Relaxed structures: CuInTe2

In CuInTe2, one Te atom in 16 was replaced by Sb or Bi. All runs used one cell of 32 atoms, in which the atoms and the lattice relaxed.

Sb substituting for Te in CuInTe2 (I-42d), 1 in 16, relaxed in r2SCAN (doubtful: the k-mesh, or the interpolation on it, may be too coarse):
32
Lattice="6.2545 6.2508 -0.0028 -6.2545 6.2508 0.0028 6.2485 0 12.3931" pbc="T T T"
In -3.103 9.359 0.023
In 3.117 9.357 0.003
Cu 0.002 12.473 0.018
Te 1.362 4.698 1.53
Te -1.345 7.777 1.551
Te 4.899 7.801 1.552
Te 1.374 10.924 1.561
Cu -0.008 3.14 3.081
In 3.142 6.225 3.12
Cu -0.013 9.367 3.092
In -3.217 6.346 3.177
Sb 1.561 1.92 4.648
Te -1.597 4.48 4.621
Te 1.561 8.006 4.648
Te 4.72 4.48 4.675
In 6.339 6.346 6.119
Cu 3.131 3.14 6.214
In -0.019 6.225 6.175
Cu 3.135 9.367 6.203
Te 4.478 1.551 7.741
Te 8.004 4.673 7.732
Te 4.468 7.777 7.745
Te 1.761 4.698 7.765
In 6.261 3.106 9.29
Cu 9.375 6.223 9.275
Cu 3.114 6.251 9.324
In 6.225 9.359 9.273
Te 4.686 4.873 10.844
Te 7.815 7.598 10.812
Te 4.686 11.138 10.844
Te 1.556 7.598 10.876
Cu 6.257 6.251 12.365

Sb substituting for Te in CuInTe2 (I-42d), 1 in 16, relaxed in PBEsol (doubtful: the k-mesh, or the interpolation on it, may be too coarse):
32
Lattice="6.2138 6.2076 -0.0023 -6.2138 6.2076 0.0023 6.2087 0 12.2462" pbc="T T T"
In -3.08 9.293 0.025
In 3.095 9.289 0.002
Cu 0.003 12.383 0.018
Te 1.333 4.666 1.511
Te -1.316 7.72 1.537
Te 4.887 7.744 1.532
Te 1.348 10.848 1.546
Cu -0.021 3.127 3.032
In 3.122 6.179 3.085
In -3.199 6.307 3.144
Cu -0.009 9.3 3.057
Sb 1.552 1.942 4.593
Te -1.593 4.43 4.563
Te 4.696 4.43 4.623
Te 1.552 7.968 4.593
In 6.302 6.307 6.041
In -0.019 6.179 6.101
Cu 3.112 9.3 6.129
Cu 3.124 3.127 6.153
Te 7.969 4.64 7.637
Te 4.419 7.72 7.648
Te 4.43 1.537 7.651
Te 1.77 4.666 7.674
In 6.222 3.082 9.181
Cu 3.096 6.208 9.215
Cu 9.314 6.175 9.165
In 6.183 9.293 9.16
Te 4.656 4.858 10.716
Te 7.763 7.524 10.68
Te 4.656 11.08 10.716
Te 1.549 7.524 10.751
Cu 6.216 6.208 12.217

Sb substituting for Te in CuInTe2 (I-42d), 1 in 16, relaxed in r2SCAN+D3(BJ)-ATM (doubtful: the k-mesh, or the interpolation on it, may be too coarse):
32
Lattice="6.2281 6.2229 -0.0022 -6.2281 6.2229 0.0022 6.2232 0 12.3283" pbc="T T T"
In -3.088 9.317 0.024
In 3.103 9.314 0.004
Cu 0.002 12.417 0.018
Te 1.355 4.679 1.521
Te -1.336 7.74 1.543
Te 4.88 7.765 1.544
Te 1.367 10.876 1.555
Cu -0.009 3.129 3.06
In 3.129 6.195 3.105
Cu -0.012 9.325 3.077
In -3.203 6.319 3.162
Sb 1.555 1.92 4.623
Te -1.591 4.457 4.594
Te 1.555 7.97 4.623
Te 4.701 4.457 4.653
In -0.019 6.195 6.142
In 6.314 6.319 6.085
Cu 3.12 3.129 6.187
Cu 3.122 9.325 6.17
Te 4.459 1.542 7.7
Te 1.755 4.679 7.726
Te 7.971 4.653 7.69
Te 4.447 7.74 7.703
In 6.236 3.091 9.24
Cu 9.337 6.194 9.227
In 6.198 9.317 9.223
Cu 3.103 6.224 9.277
Te 4.667 4.851 10.788
Te 1.551 7.562 10.821
Te 7.782 7.562 10.754
Te 4.667 11.09 10.788
Cu 6.231 6.224 12.298

Bi substituting for Te in CuInTe2 (I-42d), 1 in 16, spin-polarized, relaxed in r2SCAN (doubtful: the k-mesh, or the interpolation on it, may be too coarse):
32
Lattice="6.2494 6.2568 -0.0199 -6.2494 6.2568 0.0199 6.2096 0 12.4542" pbc="T T T"
In -3.092 9.354 0.025
Cu 0.007 12.461 0.018
Te 1.376 4.716 1.511
Te 4.894 7.783 1.542
Te -1.339 7.766 1.551
Te 1.374 10.903 1.559
Cu -0.112 3.247 3.009
In 3.13 6.238 3.137
Cu -0.018 9.358 3.102
In -3.231 6.348 3.17
Bi 1.547 2.011 4.673
Te -1.624 4.483 4.671
Te 4.719 4.483 4.674
Te 1.547 8.004 4.673
In -0.035 6.238 6.209
In 6.326 6.348 6.176
Cu 3.113 9.358 6.244
Cu 3.207 3.247 6.337
Te 4.45 1.526 7.784
Te 7.97 4.646 7.767
Te 1.719 4.716 7.835
Te 4.434 7.766 7.794
In 6.225 3.099 9.344
Cu 9.337 6.204 9.307
In 6.187 9.354 9.321
Cu 3.081 6.265 9.398
Te 7.79 7.596 10.844
Te 4.652 4.864 10.9
Te 4.652 11.131 10.9
Te 1.514 7.596 10.956
Cu 6.223 6.265 12.402
In 9.329 9.356 12.436

Bi substituting for Te in CuInTe2 (I-42d), 1 in 16, spin-polarized, relaxed in PBEsol (doubtful: the k-mesh, or the interpolation on it, may be too coarse):
32
Lattice="6.2209 6.2221 -0.0005 -6.2209 6.2221 0.0005 6.2193 0 12.2844" pbc="T T T"
In -3.074 9.3 0.028
Cu 0.003 12.391 0.017
Te 1.347 4.69 1.497
Te -1.302 7.726 1.533
Te 4.884 7.743 1.522
Te 1.355 10.855 1.543
Cu -0.11 3.208 2.96
In 3.128 6.191 3.102
In -3.21 6.323 3.13
Cu 0 9.309 3.057
Bi 1.555 2.042 4.607
Te -1.617 4.444 4.585
Te 4.726 4.444 4.628
Te 1.555 7.98 4.607
In -0.019 6.191 6.112
In 6.319 6.323 6.083
Cu 3.109 9.309 6.156
Cu 3.219 3.208 6.254
Te 4.446 1.521 7.691
Te 7.975 4.633 7.67
Te 1.762 4.69 7.716
Te 4.411 7.726 7.681
In 6.235 3.075 9.225
Cu 9.327 6.168 9.196
In 6.183 9.3 9.186
Cu 3.098 6.224 9.264
Te 4.664 4.858 10.749
Te 7.778 7.535 10.696
Te 4.664 11.091 10.749
Te 1.551 7.535 10.802
Cu 6.231 6.224 12.234
In 9.314 9.297 12.273

Bi substituting for Te in CuInTe2 (I-42d), 1 in 16, spin-polarized, relaxed in r2SCAN+D3(BJ)-ATM (doubtful: the k-mesh, or the interpolation on it, may be too coarse):
32
Lattice="6.2228 6.2283 -0.02 -6.2228 6.2283 0.02 6.1828 0 12.3899" pbc="T T T"
In -3.078 9.312 0.027
Cu 0.006 12.404 0.019
Te 1.369 4.696 1.502
Te -1.331 7.728 1.545
Te 4.875 7.747 1.534
Te 1.367 10.852 1.551
Cu -0.112 3.234 2.991
In 3.117 6.209 3.122
Cu -0.019 9.315 3.087
In -3.221 6.321 3.155
Bi 1.541 2.008 4.649
Te -1.621 4.462 4.645
Te 1.541 7.97 4.649
Te 4.703 4.462 4.653
In 6.302 6.321 6.143
In -0.036 6.209 6.175
Cu 3.1 9.315 6.211
Cu 3.194 3.234 6.306
Te 4.429 1.518 7.743
Te 7.938 4.623 7.727
Te 1.712 4.696 7.795
Te 4.413 7.728 7.753
In 6.197 3.083 9.295
Cu 9.298 6.175 9.258
In 6.159 9.312 9.27
Cu 3.067 6.237 9.352
Te 4.632 4.844 10.844
Te 7.757 7.56 10.786
Te 4.632 11.081 10.844
Te 1.507 7.56 10.902
Cu 6.198 6.237 12.335
In 9.29 9.312 12.372
